Computed properties of RuPtNiAl3 (P4mm)

This crystal was modelled from RuIrNiAl3 (P4mm; itself made from RuAl by substitution) by replacing Ir by Pt.

Method
PBE: plane-wave DFT (VASP), gave the structure
MACE-MPA-0: machine-learned potential, relaxed for itself

Computing times, on virtual CPUs of a shared server
Method | k-points | One run
PBE (VASP) | 14×14×5 | 81 s on 1 CPU
SCAN (VASP) | 14×14×5 | 5.6 min on 1 CPU
MACE-MPA-0 | n/a | under 1 s on 1 CPU
One run is the wall time to compute the 6-atom cell from scratch, at fixed geometry with those k-points, plus any analysis of its bands, orbitals and charges, which differs between methods.

The properties listed below are for a state with no moment on Ni. The plasma energy is the unscreened one, from the bands' slopes on the Fermi surface, which was sampled on a fine grid of its own, and not on the k-mesh. It is not the plasmon's energy, which is shifted by transitions between bands. Among metals that have been measured, Drude fits to optical data mostly come within 10% of such values for simple and noble metals. They are up to about 40% lower for transition metals and their compounds, and lower still for strongly correlated ones. The mean over directions is a root mean square, and can be far from the value in any one direction: here the values in the basal plane and along c differ by a factor of up to 1.7. Spin-orbit coupling can matter with Pt: in tests on metals with 5d elements, it lowered the plasma energy by 5% typically and 17% at most. The product ρλ of resistivity and mean free path follows from the Fermi surface alone, which was sampled on a fine grid of its own, and not on the k-mesh. It assumes one mean free path λ for all electrons, and gives neither ρ nor λ by itself. The smaller it is, the less resistivity a thin film's or wire's surfaces add. As a guide to real films it is rough: among metals that have been measured, fits to resistivity against thickness match it for some, and are larger for most, at times tenfold. The mean over directions is a harmonic one, and can be far from the value in any one direction: here the values in the basal plane and along c differ by a factor of up to 3.1. Spin-orbit coupling can matter with Pt: in tests on W and Pt, it raised ρλ by 10 to 25%.

Structure
The crystal is tetragonal, P4mm (No. 99), with a = 3.058 Å, c = 8.630 Å. Its sites are Al 1a (0, 0, 0.986), 1a (0, 0, 0.346), 1a (0, 0, 0.669); Ni 1b (1/2, 1/2, 0.835); Ru 1b (1/2, 1/2, 0.506); Pt 1b (1/2, 1/2, 0.159).

Properties
Method | Formation energy (eV/atom) | Volume per atom (Å³) | Drude plasma energy (mean over directions), in eV | Resistivity times mean free path, ρλ (mean over directions), in 10⁻¹⁶ Ω m²
PBE | −0.794 | 13.45 | 5.17 | 13.2
MACE-MPA-0 | −0.794 | 13.38 | n/a | n/a

It has no band gap in PBE.

Stability
At 0 K, MACE-MPA-0 finds no imaginary vibration in a supercell of 24 atoms.